Re2SeTe3 (P21/m)

Re2SeTe3 was modelled from Mo2SeTe3 (P21/m; itself made from MoTe2 by substitution) by replacing Mo by Re.

We optimised the atoms and lattice with plane-wave r2SCAN+D3(BJ) in VASP, keeping the symmetry. We then ran LDA (GPAW) on the result. For comparison we relaxed it with rev-vdW-DF2 (VASP).

Computing times, on virtual CPUs of a shared Intel Xeon server
Method | k-points | One run
r2SCAN+D3(BJ) (VASP) | 5×9×2 | not given
r2SCAN+D3(BJ) (GPAW) | 5×9×2 | 4.5 min on 8 CPUs
rev-vdW-DF2 (VASP) | 5×9×2 | not given
LDA (GPAW) | 5×9×2 | 91 s on 8 CPUs
r2SCAN (VASP) | 5×9×2 | not given
One run is the wall time to compute the 12-atom cell from scratch, at fixed geometry with those k-points, plus any analysis of its bands, orbitals and charges, which differs between methods.

A machine-learned potential finds that this structure, once disturbed, distorts and gains at least 57 meV per atom. The density of states is a broadened average over interpolated bands, and can be 20% or more from the value at the Fermi level itself.

The crystal is monoclinic (P21/m). Its primitive cell in extended XYZ format, in Å:
12
Lattice="-0.8455 0 -6.159 0 3.4073 0 13.9125 0 0.0681" pbc="T T T"
Se 11.344 0.852 -5.425
Se 1.723 2.555 -0.666
Re 13.154 2.555 -4.953
Re -0.087 0.852 -1.138
Re 6.317 0.852 -4.189
Re 6.75 2.555 -1.901
Te 12.107 2.555 -2.363
Te 0.96 0.852 -3.728
Te 8.577 0.852 -2.875
Te 4.49 2.555 -3.216
Te 7.638 2.555 -5.902
Te 5.429 0.852 -0.189

Formation energy (eV/atom): r2SCAN+D3(BJ) gives −0.081, rev-vdW-DF2 gives −0.027
Volume per atom (Å³): r2SCAN+D3(BJ) gives 24.31, rev-vdW-DF2 gives 24.39
Density of states within 0.4 eV of E_F (states/eV per atom): r2SCAN+D3(BJ) gives 0.50, rev-vdW-DF2 gives 0.54, LDA gives 0.54

It has no band gap in r2SCAN+D3(BJ), and the states at the Fermi level are mainly Re d.